SmMn4Cu3O12 (Im-3)

The starting structure is Materials Project mp-561515.

Method
VASP relaxed the atoms and the lattice in PBE+U, with PBE PAW potentials (O, Mn_pv, Cu, Sm_3), a 520 eV cutoff, Gaussian smearing of 0.05 eV, U = 3.9 eV on Mn d and 4×4×4 k-points along the computed cell's own vectors. r2SCAN was run once at that geometry, with no U, from the same starting spins. The spins are collinear and spin–orbit coupling is left out, so no moment has an orbital part. An atom's moment is the part within a sphere round it, so the atoms' moments needn't add up to the cell's. In a test, such moments on V to Ni lay typically 0.2 to 0.4 μB from measured ordered moments. In a test, a search of spin orders like the one below ended with antiparallel spins for three in four known antiferromagnets, and with parallel ones for seven in eight ferromagnets.

Computing times, on virtual CPUs of a shared Intel Xeon server
Method | k-points | Work | Runs | Total CPU time
PBE+U (VASP) | 4×4×4 | 1 cell of 20 atoms, relaxed | 5 | 89 min
r2SCAN (VASP) | 4×4×4 | 1 cell of 20 atoms, fixed geometry | 1 | 17 min
A total includes any relaxation, mostly from another method's geometry, and further runs for band edges, spin states, other properties or references, whose cells and meshes can differ.

The 4f electrons of Sm are frozen in the core, as in Sm³⁺, so no computed moment includes theirs. By Hund's rules the free ion has 0.71 μB, from spin and orbit together, and a crystal's field can lower that. In a metal, r2SCAN tends to overstate moments. The PBE+U formation energy is against the pure elements, each relaxed by the same method but with no U on Mn. It includes the fitted corrections of Wang et al. (2021) that the Materials Project uses: −0.687 eV for each O and −1.668 eV for each Mn. In a test on known compounds, such values lay typically 0.05 eV per atom from measured enthalpies, and over 0.18 in one case of ten. It doesn't show whether the crystal is stable against other compounds.

Structure
The crystal is cubic (Im-3). Its 20-atom cell in JSON:
{"lattice_angstrom": [[-3.7204, 3.7204, 3.7204], [3.7204, -3.7204, 3.7204], [3.7204, 3.7204, -3.7204]], "species": ["O", "O", "O", "O", "O", "O", "O", "O", "O", "O", "O", "O", "Mn", "Mn", "Mn", "Mn", "Cu", "Cu", "Cu", "Sm"], "fractional": [[0.8296, 0.1341, 0.3045], [0.4749, 0.3045, 0.1704], [0.3045, 0.1704, 0.4749], [0.1704, 0.4749, 0.3045], [0.6955, 0.8296, 0.5251], [0.6955, 0.1704, 0.8659], [0.5251, 0.6955, 0.8296], [0.1704, 0.8659, 0.6955], [0.3045, 0.8296, 0.1341], [0.8296, 0.5251, 0.6955], [0.1341, 0.3045, 0.8296], [0.8659, 0.6955, 0.1704], [0.5, 0.5, 0.5], [0.5, 0.0, 0.0], [0.0, 0.0, 0.5], [0.0, 0.5, 0.0], [0.0, 0.5, 0.5], [0.5, 0.5, 0.0], [0.5, 0.0, 0.5], [0.0, 0.0, 0.0]]}

Spin moments in μB, without the 4f electrons of Sm, in the same order of atoms:
PBE+U: −0.03 −0.03 −0.03 −0.03 −0.03 −0.03 −0.03 −0.03 −0.03 −0.03 −0.03 −0.03 3.76 3.76 3.76 3.76 0.30 0.30 0.30 0.01
r2SCAN: 0.04 0.04 0.04 0.04 0.04 0.04 0.04 0.04 0.04 0.04 0.04 0.04 3.37 3.37 3.37 3.37 0.55 0.55 0.55 0.00

Results
Property | Method and value
Net spin moment of the 20-atom cell, without the 4f electrons of Sm | PBE+U gives 15.94 μB, r2SCAN gives 16.00 μB
Formation energy | PBE+U gives −1.846 eV/atom
Volume | PBE+U gives 10.30 Å³ per atom

In PBE+U the state given has parallel spins, and no gap or one of under 0.1 eV. Its spins started with sizes of 5 μB on Mn and 1 μB on Cu. The crystal was first relaxed from a start with parallel spins, and two other patterns of signs were then tried at that geometry. The first state is the one given. The nearest other had antiparallel spins that don't cancel, with a net moment of 5.40 μB for this cell, and lay 104 meV per atom of Mn above it. An order that wasn't tried may lie lower. The relaxation kept the symmetry of the atoms and their starting spins. Any distortions of under 0.02 Å were then averaged out.